Crystal record: TaV4Mo3 (P4/mmm)

TaV4Mo3 was modelled from TiV4Mo3 (P4/mmm) by replacing Ti by Ta.

Our DFT code relaxed the cell in r2SCAN, with our DFT code's soft PAW datasets, plane waves to 500 eV, Gaussian smearing of 0.1 eV. A copy was also relaxed with PBEsol (our DFT code).

Computing times, on virtual CPUs of a shared AMD EPYC server
Method | k-points | One run
r2SCAN (our DFT code) | 8×8×6 | 51 s on 1 CPU
PBEsol (our DFT code) | 8×8×6 | 29 s on 1 CPU
TM (VASP) | 8×8×6 | not given
SCAN (VASP) | 8×8×6 | not given
HSE06 (our DFT code) | 7×7×5 | 59 s on 4 CPUs
One run is the wall time to compute the 8-atom cell from scratch, at fixed geometry with those k-points, plus any analysis of its bands, orbitals and charges, which differs between methods.

The resistivity is only the part that phonons cause in a perfect, ordered crystal, by the Boltzmann equation with harmonic phonons and no thermal expansion. In tests, half of 74 compounds measured 1.1 to 2 times r2SCAN's value, or 1.2 to 2.1 times PBEsol's, in part from their defects. A quarter measured more, carbides often several times as much, and a few about a third less than was computed. Spin-orbit coupling is left out, and can matter with Ta: in tests with Ta, W, Re, Ir and Pt, leaving it out put the resistivity 4 to 36% low. The mean over directions is the inverse of the mean conductivity, and is near a polycrystal's value.

Property | r2SCAN | PBEsol
Formation energy (eV/atom) | −0.085 | −0.084
Volume per atom (Å³) | 14.60 | 14.30
Resistivity from phonons at 300 K (mean over directions), in μΩ cm | 14.7 | 11.2
Bulk modulus (GPa) | n/a | 230

It has no band gap in r2SCAN, and the states at the Fermi level are mainly V d and Mo d. It has none in HSE06 either.

At 0 K, r2SCAN finds no imaginary vibration in a supercell of 144 atoms.

The crystal is tetragonal (P4/mmm). Its primitive cell in POSCAR format:
TaV4Mo3
1.0
4.3491 0 0
0 4.3491 0
0 0 6.176
Ta V Mo
1 4 3
Direct
0 0 0
0 0.5 0.2559
0 0.5 0.7441
0.5 0 0.2559
0.5 0 0.7441
0 0 0.5
0.5 0.5 0
0.5 0.5 0.5